Mn6GaGe (P4/mmm)

This crystal was modelled from Mn6SnGe (P4/mmm; itself made from Mn3Ge by substitution) by replacing Sn by Ga.

How was it computed?
Structure relaxed by PBE in the program VASP. Relaxed separately: the machine-learned potential PET-OMat-S.

Computing times, on virtual CPUs of a shared server
Method | k-points | One run
PBE (VASP) | 8×8×11 | 3.4 min on 6 CPUs
PET-OMat-S | n/a | under 1 s on 1 CPU
One run is the wall time to compute the 8-atom cell from scratch, at fixed geometry with those k-points, plus any analysis of its bands, orbitals and charges, which differs between methods.

The density of states is a broadened average over interpolated bands, and can be 20% or more from the value at the Fermi level itself. The formation energy's elemental references include antiferromagnetic fcc Mn. Bulk Mn6GaGe was computed with parallel spins. At its relaxed geometry under PBE, one antiparallel start ends within 15 meV per magnetic atom, so the true order is left open.

Where are the atoms?
Tetragonal, P4/mmm (No. 123), with a = 5.041 Å, c = 3.841 Å
Mn 4k (0.251, 0.251, 1/2), 2f (0, 1/2, 0)
Ge 1c (1/2, 1/2, 0)
Ga 1a (0, 0, 0)

What does the calculation predict?
Property | Method and value
Formation energy (eV/atom) | PBE gives −0.012, PET-OMat-S gives −0.101
Spin moment per atom (μB) | PBE gives 1.36
Volume per atom (Å³) | PBE gives 12.20, PET-OMat-S gives 12.18
Bulk modulus (GPa) | PET-OMat-S gives 143
Density of states at E_F (states/eV per atom) | PBE gives 1.16

It has no band gap in PBE, and the states at the Fermi level are mainly Mn d.

What is known of its stability?
At 0 K, PET-OMat-S finds no imaginary vibration in a supercell of 64 atoms.